Relaxed structures: In4GaPAs4

Films of In4GaPAs4 with (010) faces were cut to different thicknesses. Each has the bulk's composition, and bare surfaces. Indices refer to the conventional cell of the ordered crystal (Imm2). On the tetragonal axes of the simpler crystal in which P and As aren't told apart, (010) is of the type {100}. The in-plane lattice was held at the bulk's, and all atoms relaxed.

The (010) surface of In4GaPAs4 (Imm2), 4.2 Å film, relaxed in PBEsol (VASP):
20
Lattice="29.8401 0 0 0 4.2079 0 0 0 15.11" pbc="T T F"
As 3.388 2.104 5.827
As 26.827 2.104 5.759
As 9.187 2.104 6.248
As 20.981 2.104 6.155
In 28.077 0 6.631
In 4.297 0 7.065
Ga 1.331 2.104 7.058
In 22.123 0 7.197
P 15.332 2.104 7.302
In 10.198 0 7.412
In 25.118 2.104 7.698
P 0.411 0 7.808
In 7.203 2.104 7.913
In 19.217 2.104 8.045
Ga 16.251 0 8.052
In 13.157 2.104 8.479
As 24.107 0 8.862
As 6.061 0 8.955
As 18.308 0 9.283
As 11.907 0 9.351

The (010) surface of In4GaPAs4 (Imm2), 6.3 Å film, relaxed in PBEsol (VASP):
30
Lattice="29.8401 0 0 0 4.2079 0 0 0 17.22" pbc="T T F"
As 8.896 2.104 6.197
As 20.781 2.104 6.197
As 26.945 2.104 6.197
As 2.672 2.104 6.326
P 15.11 2.104 6.356
In 4.084 0 6.891
In 10.272 0 6.853
Ga 16.167 0 6.942
In 22.156 0 6.86
In 28.308 0 6.88
P 0.344 0 8.61
As 6.089 0 8.61
As 12.239 0 8.61
As 17.977 0 8.61
As 24.131 0 8.61
Ga 1.652 2.104 8.61
In 7.714 2.104 8.61
In 13.85 2.104 8.61
In 19.604 2.104 8.61
In 25.758 2.104 8.61
In 4.084 0 10.329
Ga 16.167 0 10.278
In 28.308 0 10.34
In 10.272 0 10.367
In 22.156 0 10.36
As 2.672 2.104 10.894
P 15.11 2.104 10.864
As 8.896 2.104 11.023
As 20.781 2.104 11.023
As 26.945 2.104 11.023

The (010) surface of In4GaPAs4 (Imm2), 8.4 Å film, relaxed in PBEsol (VASP):
40
Lattice="29.8401 0 0 0 4.2079 0 0 0 19.3301" pbc="T T F"
As 8.936 2.104 6.106
As 20.771 2.104 6.165
As 26.996 2.104 6.188
P 15.13 2.104 6.327
As 2.649 2.104 6.361
In 10.225 0 6.934
Ga 16.118 0 7.018
In 22.058 0 7.003
In 3.998 0 7.072
In 28.259 0 7.061
In 7.612 2.104 8.395
In 25.596 2.104 8.43
In 13.732 2.104 8.463
In 19.444 2.104 8.451
Ga 1.545 2.104 8.561
P 0.292 0 8.739
As 6.048 0 8.665
As 12.167 0 8.66
As 17.876 0 8.702
As 24.03 0 8.701
As 2.956 2.104 10.628
As 9.11 2.104 10.629
P 15.212 2.104 10.592
As 20.968 2.104 10.665
As 27.087 2.104 10.67
Ga 16.465 0 10.77
In 4.524 0 10.879
In 10.676 0 10.9
In 22.532 0 10.935
In 28.652 0 10.867
Ga 1.198 2.104 12.312
In 7.138 2.104 12.327
In 13.339 2.104 12.269
In 18.918 2.104 12.258
In 25.145 2.104 12.396
P 0.21 0 13.003
As 17.569 0 12.969
As 12.075 0 13.142
As 5.851 0 13.165
As 23.856 0 13.224
